Relaxed structures: GeS2

The crystal structure of GeS2 was changed from I-42d to trigonal prismatic (2H), P42/nmc or pyrite. The composition was held, and the atoms and the lattice relaxed within each structure's symmetry.

GeS2 (I-42d), relaxed in r2SCAN+D3(BJ) (VASP):
{"group": "I-42d", "cell": {"a": 5.532, "c": 9.104}, "sites": [["Ge", "4a", 0, 0, 0], ["S", "8d", 0.2378, 0.75, 0.125]]}

GeS2 (I-42d), relaxed in rev-vdW-DF2 (Quantum ESPRESSO):
{"group": "I-42d", "cell": {"a": 5.504, "c": 9.271}, "sites": [["Ge", "4a", 0, 0, 0], ["S", "8d", 0.245, 0.75, 0.125]]}

GeS2 (P63/mmc), unstable to distortion according to a learned potential, relaxed in rev-vdW-DF2 (Quantum ESPRESSO):
{"group": "P6_3/mmc", "cell": {"a": 3.461, "c": 10.731}, "sites": [["Ge", "2c", "1/3", "2/3", 0.25], ["S", "4f", "1/3", "2/3", 0.6064]]}
